Relaxed structures: Ca4Cl5F3

In Ca4Cl5F3, every Ca atom was replaced by Mg or Sr. Each began in the structure of Ca4Cl5F3, and the atoms and the lattice relaxed within its symmetry.

Ca4Cl5F3 (P-43m), unstable to distortion according to a learned potential, relaxed in r2SCAN (VASP):
{"group": "P-43m", "cell": {"a": 6.325}, "sites": [["Ca", "4e", 0.2568, 0.2568, 0.7432], ["Cl", "1a", 0, 0, 0], ["Cl", "1b", 0.5, 0.5, 0.5], ["Cl", "3d", 0, 0, 0.5], ["F", "3c", 0, 0.5, 0.5]]}

Mg4Cl5F3 (P-43m), unstable to distortion according to a learned potential, relaxed in PBEsol (GPAW):
{"group": "P-43m", "cell": {"a": 5.865}, "sites": [["Cl", "1a", 0, 0, 0], ["Cl", "1b", 0.5, 0.5, 0.5], ["Cl", "3d", 0, 0, 0.5], ["F", "3c", 0, 0.5, 0.5], ["Mg", "4e", 0.2563, 0.2563, 0.7437]]}

Sr4Cl5F3 (P-43m), unstable to distortion according to a learned potential, relaxed in PBEsol (GPAW):
{"group": "P-43m", "cell": {"a": 6.577}, "sites": [["Cl", "1a", 0, 0, 0], ["Cl", "1b", 0.5, 0.5, 0.5], ["Cl", "3d", 0, 0, 0.5], ["F", "3c", 0, 0.5, 0.5], ["Sr", "4e", 0.2569, 0.2569, 0.7431]]}

Sr4Cl5F3 (P-43m), held on the lattice of Ca4Cl5F3, relaxed in r2SCAN (VASP):
{"group": "P-43m", "cell": {"a": 6.325}, "sites": [["Cl", "1a", 0, 0, 0], ["Cl", "1b", 0.5, 0.5, 0.5], ["Cl", "3d", 0, 0, 0.5], ["F", "3c", 0, 0.5, 0.5], ["Sr", "4e", 0.2574, 0.2574, 0.7426]]}

Sr4Cl5F3 (P-43m), held on the lattice of Ca4Cl5F3, relaxed in PBEsol (GPAW):
{"group": "P-43m", "cell": {"a": 6.271}, "sites": [["Cl", "1a", 0, 0, 0], ["Cl", "1b", 0.5, 0.5, 0.5], ["Cl", "3d", 0, 0, 0.5], ["F", "3c", 0, 0.5, 0.5], ["Sr", "4e", 0.2573, 0.2573, 0.7427]]}
